Mn21In2P6 (Fm-3m)

The starting structure is that of Ni21In2P6 (Fm-3m), with Ni replaced by Mn.

VASP relaxed the atoms and the lattice in PBE, with PBE PAW potentials (P, Mn_pv, In_d), a 520 eV cutoff, Gaussian smearing of 0.1 eV and 4×4×4 k-points along the computed cell's own vectors. The spins are collinear and spin–orbit coupling is left out, so no moment has an orbital part. An atom's moment is the part within a sphere round it, so the atoms' moments needn't add up to the cell's. In a test, such moments on V to Ni lay typically 0.2 to 0.4 μB from measured ordered moments.

Computing times, on virtual CPUs of a shared Intel Xeon server
Method | k-points | Work | Runs | Total CPU time
PBE (VASP) | 4×4×4 | 1 cell of 29 atoms, relaxed | 3 | 3.2 h
A total includes any relaxation, mostly from another method's geometry, and further runs for band edges, spin states, other properties or references, whose cells and meshes can differ.

The PBE formation energy is against the pure elements, each relaxed by the same method, and has no fitted corrections. In a test on known compounds, such values lay typically 0.05 eV per atom from measured enthalpies, and over 0.18 in one case of ten. It doesn't show whether the crystal is stable against other compounds.

Property | Method and value
Net spin moment of the 29-atom cell | PBE gives 27.83 μB
Formation energy | PBE gives −0.183 eV/atom
Volume | PBE gives 12.22 Å³ per atom

In PBE the state given has parallel spins, and no gap or one of under 0.1 eV. Its spins started with sizes of 4 μB on Mn. The crystal was relaxed from a start with parallel spins. No other order was tried, so the true one is left open. The relaxation kept the symmetry of the atoms and their starting spins. Any distortions of under 0.02 Å were then averaged out.

The crystal is cubic (Fm-3m). Its 29-atom cell in JSON:
{"lattice_angstrom": [[0.0, 5.6168, 5.6168], [5.6168, 0.0, 5.6168], [5.6168, 5.6168, 0.0]], "species": ["P", "P", "P", "P", "P", "P", "Mn", "Mn", "Mn", "Mn", "Mn", "Mn", "Mn", "Mn", "Mn", "Mn", "Mn", "Mn", "Mn", "Mn", "Mn", "Mn", "Mn", "Mn", "Mn", "Mn", "Mn", "In", "In"], "fractional": [[0.2664, 0.2664, 0.7336], [0.2664, 0.7336, 0.2664], [0.7336, 0.2664, 0.2664], [0.2664, 0.7336, 0.7336], [0.7336, 0.2664, 0.7336], [0.7336, 0.7336, 0.2664], [0.3842, 0.8474, 0.3842], [0.3842, 0.3842, 0.8474], [0.3527, 0.0, 0.6473], [0.0, 0.3527, 0.6473], [0.1526, 0.6158, 0.6158], [0.6473, 0.0, 0.0], [0.8474, 0.3842, 0.3842], [0.6473, 0.3527, 0.0], [0.0, 0.3527, 0.0], [0.3527, 0.6473, 0.0], [0.0, 0.0, 0.3527], [0.6158, 0.1526, 0.6158], [0.6473, 0.0, 0.3527], [0.0, 0.6473, 0.0], [0.6158, 0.6158, 0.1526], [0.0, 0.0, 0.0], [0.0, 0.6473, 0.3527], [0.3527, 0.0, 0.0], [0.0, 0.0, 0.6473], [0.3842, 0.3842, 0.3842], [0.6158, 0.6158, 0.6158], [0.75, 0.75, 0.75], [0.25, 0.25, 0.25]]}

Spin moments in μB, in the same order of atoms:
PBE: −0.07 −0.07 −0.07 −0.07 −0.07 −0.07 1.77 1.77 0.88 0.88 1.77 0.88 1.77 0.88 0.88 0.88 0.88 1.77 0.88 0.88 1.77 3.25 0.88 0.88 0.88 1.77 1.77 −0.02 −0.02